Trigonal Mg2SeTe from first principles

The starting structure is a calculated one from the Alexandria database (agm003182927).

How was it computed?
We optimised the atoms and lattice with plane-wave r2SCAN in VASP, keeping the symmetry. We then ran the hybrid HSE06 (VASP) on the result.

Computing times, on virtual CPUs of a shared Intel Xeon server
Method | k-points | One run
r2SCAN (VASP) | 8×8×8 | not given
MVS (VASP) | 8×8×8 | not given
GLLB-SC (GPAW) | 8×8×8 | 2.6 min on 2 CPUs
HSE06 (VASP) | 4×4×4 | not given
DD-RSH-CAM (VASP) | 4×4×4 | not given
One run is the wall time to compute the 4-atom cell from scratch, at fixed geometry with those k-points, plus any analysis of its bands, orbitals and charges, which differs between methods. One run of DD-RSH-CAM (VASP) leaves out the run for its permittivity.

Spin-orbit coupling is left out of the gap, though the crystal holds Te. A mobility here is the drift mobility that phonons alone allow, with no impurities, defects or alloy disorder; a Hall mobility can be 0.6 to 2 times that. It is from the Boltzmann equation at the r2SCAN geometry, with bands fitted to a separate HSE06 run and spin–orbit coupling added. The phonons and couplings are PBEsol's, as the program for them takes no meta-GGA. The phonons are adjusted to match the speeds of sound and zone-centre vibrations of r2SCAN (VASP), and PBEsol's permittivity is lowered by a rule tuned to measured ones. In tests with r2SCAN the mobility was 0.7 to 1.2 times the highest measured one for the purest crystals (Si, Ge, GaAs and InP). Across 33 crystals this ratio was typically 1.3, as it was with PBEsol, and between 0.8 and 5 in four cases out of five. A change of under about 10% can be numerical.

Where are the atoms?
The crystal is trigonal (R-3m). Its primitive cell in fractional coordinates:
a, b, c = 4.037, 4.037, 6.998 Å; α, β, γ = 106.76°, 106.76°, 60°
Mg 0.2444 0.2444 0.7333
Mg 0.7556 0.7556 0.2667
Se 0.5 0.5 0.5
Te 0 0 0

What is known of its stability?
At 0 K, r2SCAN finds no imaginary vibration at the zone centre.

What does the calculation predict?
Property | Method and value
Band gap (eV) | r2SCAN gives 1.02, HSE06 gives 1.14
Formation energy (eV/atom) | r2SCAN gives −1.187
Volume per atom (Å³) | r2SCAN gives 23.28
Electron mobility at 300 K (mean over directions), in cm²/(V s) | r2SCAN gives 176.4

In r2SCAN the gap is indirect; the valence edge is mainly Te p; the conduction edge is mainly Mg s. GLLB-SC in the program GPAW disagrees on the band gap, giving 1.90 eV. LDA in the program ABINIT disagrees on the band gap, giving 0.39 eV.